Relaxed structures: Mg3ZnO4

In Mg3ZnO4, every Mg atom was replaced by Ca or Cd. Each began in the structure of Mg3ZnO4, and the atoms and the lattice relaxed within its symmetry.

Mg3ZnO4 (Pm), relaxed in r2SCAN+D3(BJ)-ATM (our DFT code):
{"group": "Pm", "cell": {"a": 5.081, "b": 3.267, "c": 5.64, "beta": 90.0}, "sites": [["Mg", "1a", 0.4947, 0, 0.6674], ["Mg", "1a", 0.9903, 0, 0.3316], ["Mg", "1b", 0.4931, 0.5, 0.1663], ["O", "1a", 0.1048, 0, 0.6648], ["O", "1a", 0.602, 0, 0.3329], ["O", "1b", 0.1039, 0.5, 0.1693], ["O", "1b", 0.601, 0.5, 0.8331], ["Zn", "1b", 0.9918, 0.5, 0.8346]]}

Mg3ZnO4 (Pm), relaxed in BLYP (SIESTA):
{"group": "Pm", "cell": {"a": 5.238, "b": 3.35, "c": 5.78, "beta": 90.01}, "sites": [["Mg", "1a", 0.4943, 0, 0.3322], ["Mg", "1a", 0.9892, 0, 0.669], ["Mg", "1b", 0.492, 0.5, 0.8337], ["O", "1a", 0.1061, 0, 0.3358], ["O", "1a", 0.6027, 0, 0.6671], ["O", "1b", 0.1049, 0.5, 0.8303], ["O", "1b", 0.6017, 0.5, 0.1667], ["Zn", "1b", 0.9908, 0.5, 0.1653]]}

Ca3ZnO4 (Pm), unstable to distortion according to a learned potential, relaxed in r2SCAN (our DFT code):
{"group": "Pm", "cell": {"a": 4.775, "b": 3.819, "c": 6.66, "beta": 90.09}, "sites": [["Ca", "1a", 0.0452, 0, 0.6661], ["Ca", "1a", 0.5411, 0, 0.325], ["Ca", "1b", 0.5433, 0.5, 0.8458], ["O", "1a", 0.053, 0, 0.3088], ["O", "1a", 0.5475, 0, 0.6657], ["O", "1b", 0.0513, 0.5, 0.8569], ["O", "1b", 0.5891, 0.5, 0.1705], ["Zn", "1b", 0.0112, 0.5, 0.1613]]}

Ca3ZnO4 (Pm), unstable to distortion according to a learned potential, relaxed in r2SCAN+D3(BJ)-ATM (our DFT code):
{"group": "Pm", "cell": {"a": 4.756, "b": 3.805, "c": 6.645, "beta": 90.09}, "sites": [["Ca", "1a", 0.0453, 0, 0.6658], ["Ca", "1a", 0.5412, 0, 0.3251], ["Ca", "1b", 0.5434, 0.5, 0.8458], ["O", "1a", 0.0528, 0, 0.3088], ["O", "1a", 0.5475, 0, 0.6655], ["O", "1b", 0.0512, 0.5, 0.857], ["O", "1b", 0.5878, 0.5, 0.1705], ["Zn", "1b", 0.0125, 0.5, 0.1616]]}

Ca3ZnO4 (Pm), unstable to distortion according to a learned potential, relaxed in BLYP (SIESTA):
{"group": "Pm", "cell": {"a": 4.887, "b": 3.905, "c": 6.774, "beta": 90.07}, "sites": [["Ca", "1a", 0.0448, 0, 0.6674], ["Ca", "1a", 0.5405, 0, 0.325], ["Ca", "1b", 0.5425, 0.5, 0.8444], ["O", "1a", 0.0548, 0, 0.3127], ["O", "1a", 0.5478, 0, 0.6663], ["O", "1b", 0.0524, 0.5, 0.8536], ["O", "1b", 0.5893, 0.5, 0.1702], ["Zn", "1b", 0.0096, 0.5, 0.1604]]}

Cd3ZnO4 (Pm), relaxed in r2SCAN (our DFT code):
{"group": "Pm", "cell": {"a": 5.605, "b": 3.491, "c": 6.148, "beta": 90.4}, "sites": [["Cd", "1a", 0.4853, 0, 0.3251], ["Cd", "1a", 0.9923, 0, 0.6616], ["Cd", "1b", 0.4893, 0.5, 0.8441], ["O", "1a", 0.0894, 0, 0.3105], ["O", "1a", 0.5995, 0, 0.6622], ["O", "1b", 0.0958, 0.5, 0.8603], ["O", "1b", 0.6404, 0.5, 0.17], ["Zn", "1b", 0.9896, 0.5, 0.1661]]}

Cd3ZnO4 (Pm), relaxed in PBEsol (our DFT code):
{"group": "Pm", "cell": {"a": 5.606, "b": 3.475, "c": 6.117, "beta": 90.38}, "sites": [["Cd", "1a", 0.4839, 0, 0.3252], ["Cd", "1a", 0.9917, 0, 0.6617], ["Cd", "1b", 0.4883, 0.5, 0.8438], ["O", "1a", 0.09, 0, 0.3108], ["O", "1a", 0.601, 0, 0.6621], ["O", "1b", 0.0969, 0.5, 0.86], ["O", "1b", 0.6405, 0.5, 0.1699], ["Zn", "1b", 0.9893, 0.5, 0.1664]]}

Cd3ZnO4 (Pm), relaxed in BLYP (SIESTA):
{"group": "Pm", "cell": {"a": 5.783, "b": 3.594, "c": 6.3, "beta": 90.28}, "sites": [["Cd", "1a", 0.4853, 0, 0.3258], ["Cd", "1a", 0.9907, 0, 0.6634], ["Cd", "1b", 0.4889, 0.5, 0.8426], ["O", "1a", 0.0914, 0, 0.3111], ["O", "1a", 0.6009, 0, 0.663], ["O", "1b", 0.0981, 0.5, 0.8594], ["O", "1b", 0.6392, 0.5, 0.1695], ["Zn", "1b", 0.9871, 0.5, 0.1651]]}
